Relaxed structures: InGa2Sb3

In InGa2Sb3 at 1.5 GPa, every Sb atom was replaced by P, As or Bi. Each began in the structure of InGa2Sb3, and the atoms and the lattice relaxed at 1.5 GPa within its symmetry.

InGa2Sb3 (P3m1), at 1.5 GPa, relaxed in PBEsol (VASP):
{"group": "P3m1", "cell": {"a": 4.373, "c": 10.756}, "sites": [["Ga", "1b", "1/3", "2/3", 0.6611], ["Ga", "1c", "2/3", "1/3", 0.3398], ["In", "1a", 0, 0, 0.9975], ["Sb", "1a", 0, 0, 0.7385], ["Sb", "1b", "1/3", "2/3", 0.4168], ["Sb", "1c", "2/3", "1/3", 0.0963]]}

InGa2Sb3 (P3m1), at 1.5 GPa, relaxed in PBE (SIESTA):
{"group": "P3m1", "cell": {"a": 4.467, "c": 10.975}, "sites": [["Ga", "1b", "1/3", "2/3", 0.6613], ["Ga", "1c", "2/3", "1/3", 0.3394], ["In", "1a", 0, 0, 0.9979], ["Sb", "1a", 0, 0, 0.7388], ["Sb", "1b", "1/3", "2/3", 0.4168], ["Sb", "1c", "2/3", "1/3", 0.0957]]}

InGa2P3 (P3m1), at 1.5 GPa, relaxed in PBEsol (VASP):
{"group": "P3m1", "cell": {"a": 3.919, "c": 9.653}, "sites": [["Ga", "1b", "1/3", "2/3", 0.6596], ["Ga", "1c", "2/3", "1/3", 0.3404], ["In", "1a", 0, 0, 0.9976], ["P", "1a", 0, 0, 0.7365], ["P", "1b", "1/3", "2/3", 0.4168], ["P", "1c", "2/3", "1/3", 0.0991]]}

InGa2P3 (P3m1), at 1.5 GPa, relaxed in PBE (SIESTA):
{"group": "P3m1", "cell": {"a": 3.994, "c": 9.826}, "sites": [["Ga", "1b", "1/3", "2/3", 0.6596], ["Ga", "1c", "2/3", "1/3", 0.3402], ["In", "1a", 0, 0, 0.9982], ["P", "1a", 0, 0, 0.7368], ["P", "1b", "1/3", "2/3", 0.4167], ["P", "1c", "2/3", "1/3", 0.0984]]}

InGa2As3 (P3m1), at 1.5 GPa, relaxed in PBEsol (VASP):
{"group": "P3m1", "cell": {"a": 4.073, "c": 10.019}, "sites": [["As", "1a", 0, 0, 0.7372], ["As", "1b", "1/3", "2/3", 0.4168], ["As", "1c", "2/3", "1/3", 0.098], ["Ga", "1b", "1/3", "2/3", 0.6603], ["Ga", "1c", "2/3", "1/3", 0.3402], ["In", "1a", 0, 0, 0.9976]]}

InGa2As3 (P3m1), at 1.5 GPa, relaxed in PBE (SIESTA):
{"group": "P3m1", "cell": {"a": 4.161, "c": 10.228}, "sites": [["As", "1a", 0, 0, 0.7377], ["As", "1b", "1/3", "2/3", 0.4168], ["As", "1c", "2/3", "1/3", 0.0973], ["Ga", "1b", "1/3", "2/3", 0.6604], ["Ga", "1c", "2/3", "1/3", 0.3398], ["In", "1a", 0, 0, 0.998]]}

InGa2Bi3 (P3m1), at 1.5 GPa, relaxed in PBEsol (VASP):
{"group": "P3m1", "cell": {"a": 4.509, "c": 11.11}, "sites": [["Bi", "1a", 0, 0, 0.7383], ["Bi", "1b", "1/3", "2/3", 0.417], ["Bi", "1c", "2/3", "1/3", 0.0967], ["Ga", "1b", "1/3", "2/3", 0.6615], ["Ga", "1c", "2/3", "1/3", 0.3403], ["In", "1a", 0, 0, 0.9963]]}

InGa2Bi3 (P3m1), at 1.5 GPa, relaxed in PBE (SIESTA):
{"group": "P3m1", "cell": {"a": 4.615, "c": 11.35}, "sites": [["Bi", "1a", 0, 0, 0.7387], ["Bi", "1b", "1/3", "2/3", 0.4169], ["Bi", "1c", "2/3", "1/3", 0.0959], ["Ga", "1b", "1/3", "2/3", 0.6618], ["Ga", "1c", "2/3", "1/3", 0.3398], ["In", "1a", 0, 0, 0.9968]]}
